Fe2Ni3 (P-3m1)

The starting structure is that of Ni (P6_3/mmc), with 2/5 of the Ni replaced by Fe in one ordered arrangement.

The geometry is from PBE (VASP, 450 eV cutoff) under symmetry constraints. Values from the machine-learned potential PET-OMat-S follow a separate relaxation.

Computing times, on virtual CPUs of a shared server
Method | k-points | One run
PBE (VASP) | 15×15×2 | 2 min on 16 CPUs
revTPSS (VASP) | 15×15×2 | 38 min on 12 CPUs
PET-OMat-S | n/a | under 1 s on 1 CPU
One run is the wall time to compute the 10-atom cell from scratch, at fixed geometry with those k-points, plus any analysis of its bands, orbitals and charges, which differs between methods.

The density of states is a broadened average over interpolated bands, and can be 20% or more from the value at the Fermi level itself. The spins were started parallel, and another order may lie lower.

The crystal is trigonal, P-3m1 (No. 164), with a = 2.509 Å, c = 20.641 Å. Its sites are Fe 2d (1/3, 2/3, 0.2467), 2d (1/3, 2/3, 0.4473); Ni 2d (1/3, 2/3, 0.0492), 2d (2/3, 1/3, 0.1484), 2d (2/3, 1/3, 0.3473).

Formation energy (eV/atom): PBE gives 0.021, PET-OMat-S gives 0.017
Spin moment per atom (μB): PBE gives 1.42
Volume per atom (Å³): PBE gives 11.25, PET-OMat-S gives 11.14
Density of states at E_F (states/eV per atom): PBE gives 1.14

It has no band gap in PBE, and the states at the Fermi level are mainly Ni d and Fe d.

A sample of this composition has been made, with a cell that fits Fm-3m (quoted by Paradezhenko et al., 2021).

At 0 K, PET-OMat-S finds it unstable, with imaginary vibration at the zone centre (down to 38i cm⁻¹). In PBE it is unstable against its elements.